Relaxed structures: HfZr4Zn5

A uniaxial stress strained HfZr4Zn5 along [100]. Positive strain is tensile. The atoms and the rest of the lattice relaxed, so that the only stress is the imposed one.

HfZr4Zn5 (P4/mmm), relaxed in PBEsol:
{"group": "P4/mmm", "cell": {"a": 3.284, "c": 16.44}, "sites": [["Hf", "1a", 0, 0, 0], ["Zn", "1d", 0.5, 0.5, 0.5], ["Zn", "2h", 0.5, 0.5, 0.097], ["Zn", "2h", 0.5, 0.5, 0.2992], ["Zr", "2g", 0, 0, 0.1987], ["Zr", "2g", 0, 0, 0.3995]]}

HfZr4Zn5 (P4/mmm), relaxed in HSE06:
{"group": "P4/mmm", "cell": {"a": 3.325, "c": 16.636}, "sites": [["Hf", "1a", 0, 0, 0], ["Zn", "1d", 0.5, 0.5, 0.5], ["Zn", "2h", 0.5, 0.5, 0.0975], ["Zn", "2h", 0.5, 0.5, 0.2995], ["Zr", "2g", 0, 0, 0.199], ["Zr", "2g", 0, 0, 0.3996]]}

HfZr4Zn5 (P4/mmm), -1.6% uniaxial strain along [100], relaxed in r2SCAN:
{"group": "Pmmm", "cell": {"a": 3.261, "b": 3.334, "c": 16.692}, "sites": [["Hf", "1a", 0, 0, 0], ["Zn", "1h", 0.5, 0.5, 0.5], ["Zn", "2t", 0.5, 0.5, 0.0964], ["Zn", "2t", 0.5, 0.5, 0.299], ["Zr", "2q", 0, 0, 0.1984], ["Zr", "2q", 0, 0, 0.3994]]}

HfZr4Zn5 (P4/mmm), -1.6% uniaxial strain along [100], relaxed in PBEsol:
{"group": "Pmmm", "cell": {"a": 3.231, "b": 3.305, "c": 16.546}, "sites": [["Hf", "1a", 0, 0, 0], ["Zn", "1h", 0.5, 0.5, 0.5], ["Zn", "2t", 0.5, 0.5, 0.097], ["Zn", "2t", 0.5, 0.5, 0.2992], ["Zr", "2q", 0, 0, 0.1987], ["Zr", "2q", 0, 0, 0.3995]]}

HfZr4Zn5 (P4/mmm), -1.6% uniaxial strain along [100], relaxed in HSE06:
{"group": "Pmmm", "cell": {"a": 3.272, "b": 3.346, "c": 16.741}, "sites": [["Hf", "1a", 0, 0, 0], ["Zn", "1h", 0.5, 0.5, 0.5], ["Zn", "2t", 0.5, 0.5, 0.0975], ["Zn", "2t", 0.5, 0.5, 0.2994], ["Zr", "2q", 0, 0, 0.199], ["Zr", "2q", 0, 0, 0.3996]]}

HfZr4Zn5 (P4/mmm), -0.8% uniaxial strain along [100], relaxed in r2SCAN:
{"group": "Pmmm", "cell": {"a": 3.287, "b": 3.324, "c": 16.637}, "sites": [["Hf", "1a", 0, 0, 0], ["Zn", "1h", 0.5, 0.5, 0.5], ["Zn", "2t", 0.5, 0.5, 0.0964], ["Zn", "2t", 0.5, 0.5, 0.299], ["Zr", "2q", 0, 0, 0.1984], ["Zr", "2q", 0, 0, 0.3994]]}

HfZr4Zn5 (P4/mmm), -0.8% uniaxial strain along [100], relaxed in PBEsol:
{"group": "Pmmm", "cell": {"a": 3.258, "b": 3.294, "c": 16.493}, "sites": [["Hf", "1a", 0, 0, 0], ["Zn", "1h", 0.5, 0.5, 0.5], ["Zn", "2t", 0.5, 0.5, 0.097], ["Zn", "2t", 0.5, 0.5, 0.2992], ["Zr", "2q", 0, 0, 0.1987], ["Zr", "2q", 0, 0, 0.3995]]}

HfZr4Zn5 (P4/mmm), -0.8% uniaxial strain along [100], relaxed in HSE06:
{"group": "Pmmm", "cell": {"a": 3.298, "b": 3.336, "c": 16.688}, "sites": [["Hf", "1a", 0, 0, 0], ["Zn", "1h", 0.5, 0.5, 0.5], ["Zn", "2t", 0.5, 0.5, 0.0975], ["Zn", "2t", 0.5, 0.5, 0.2995], ["Zr", "2q", 0, 0, 0.199], ["Zr", "2q", 0, 0, 0.3996]]}

HfZr4Zn5 (P4/mmm), +0.8% uniaxial strain along [100], relaxed in r2SCAN:
{"group": "Pmmm", "cell": {"a": 3.303, "b": 3.34, "c": 16.532}, "sites": [["Hf", "1a", 0, 0, 0], ["Zn", "1h", 0.5, 0.5, 0.5], ["Zn", "2t", 0.5, 0.5, 0.0963], ["Zn", "2t", 0.5, 0.5, 0.2991], ["Zr", "2q", 0, 0, 0.1984], ["Zr", "2q", 0, 0, 0.3994]]}

HfZr4Zn5 (P4/mmm), +0.8% uniaxial strain along [100], relaxed in PBEsol:
{"group": "Pmmm", "cell": {"a": 3.273, "b": 3.31, "c": 16.389}, "sites": [["Hf", "1a", 0, 0, 0], ["Zn", "1h", 0.5, 0.5, 0.5], ["Zn", "2t", 0.5, 0.5, 0.0969], ["Zn", "2t", 0.5, 0.5, 0.2992], ["Zr", "2q", 0, 0, 0.1987], ["Zr", "2q", 0, 0, 0.3995]]}

HfZr4Zn5 (P4/mmm), +0.8% uniaxial strain along [100], relaxed in HSE06:
{"group": "Pmmm", "cell": {"a": 3.314, "b": 3.351, "c": 16.585}, "sites": [["Hf", "1a", 0, 0, 0], ["Zn", "1h", 0.5, 0.5, 0.5], ["Zn", "2t", 0.5, 0.5, 0.0975], ["Zn", "2t", 0.5, 0.5, 0.2995], ["Zr", "2q", 0, 0, 0.199], ["Zr", "2q", 0, 0, 0.3997]]}

HfZr4Zn5 (P4/mmm), +1.6% uniaxial strain along [100], relaxed in r2SCAN:
{"group": "Pmmm", "cell": {"a": 3.292, "b": 3.367, "c": 16.479}, "sites": [["Hf", "1a", 0, 0, 0], ["Zn", "1h", 0.5, 0.5, 0.5], ["Zn", "2t", 0.5, 0.5, 0.0964], ["Zn", "2t", 0.5, 0.5, 0.2991], ["Zr", "2q", 0, 0, 0.1985], ["Zr", "2q", 0, 0, 0.3994]]}

HfZr4Zn5 (P4/mmm), +1.6% uniaxial strain along [100], relaxed in PBEsol:
{"group": "Pmmm", "cell": {"a": 3.263, "b": 3.336, "c": 16.337}, "sites": [["Hf", "1a", 0, 0, 0], ["Zn", "1h", 0.5, 0.5, 0.5], ["Zn", "2t", 0.5, 0.5, 0.0969], ["Zn", "2t", 0.5, 0.5, 0.2993], ["Zr", "2q", 0, 0, 0.1988], ["Zr", "2q", 0, 0, 0.3995]]}

HfZr4Zn5 (P4/mmm), +1.6% uniaxial strain along [100], relaxed in HSE06:
{"group": "Pmmm", "cell": {"a": 3.304, "b": 3.378, "c": 16.534}, "sites": [["Hf", "1a", 0, 0, 0], ["Zn", "1h", 0.5, 0.5, 0.5], ["Zn", "2t", 0.5, 0.5, 0.0975], ["Zn", "2t", 0.5, 0.5, 0.2995], ["Zr", "2q", 0, 0, 0.1991], ["Zr", "2q", 0, 0, 0.3996]]}

HfZr4Zn5 (P4/mmm), +1.6% uniaxial strain along [100], other dimensions held, relaxed in r2SCAN:
{"group": "Pmmm", "cell": {"a": 3.314, "b": 3.367, "c": 16.582}, "sites": [["Hf", "1a", 0, 0, 0], ["Zn", "1h", 0.5, 0.5, 0.5], ["Zn", "2t", 0.5, 0.5, 0.0963], ["Zn", "2t", 0.5, 0.5, 0.2991], ["Zr", "2q", 0, 0, 0.1984], ["Zr", "2q", 0, 0, 0.3994]]}

HfZr4Zn5 (P4/mmm), +1.6% uniaxial strain along [100], other dimensions held, relaxed in PBEsol:
{"group": "Pmmm", "cell": {"a": 3.284, "b": 3.336, "c": 16.441}, "sites": [["Hf", "1a", 0, 0, 0], ["Zn", "1h", 0.5, 0.5, 0.5], ["Zn", "2t", 0.5, 0.5, 0.0969], ["Zn", "2t", 0.5, 0.5, 0.2992], ["Zr", "2q", 0, 0, 0.1987], ["Zr", "2q", 0, 0, 0.3995]]}

HfZr4Zn5 (P4/mmm), +1.6% uniaxial strain along [100], other dimensions held, relaxed in HSE06:
{"group": "Pmmm", "cell": {"a": 3.325, "b": 3.378, "c": 16.638}, "sites": [["Hf", "1a", 0, 0, 0], ["Zn", "1h", 0.5, 0.5, 0.5], ["Zn", "2t", 0.5, 0.5, 0.0974], ["Zn", "2t", 0.5, 0.5, 0.2995], ["Zr", "2q", 0, 0, 0.199], ["Zr", "2q", 0, 0, 0.3996]]}
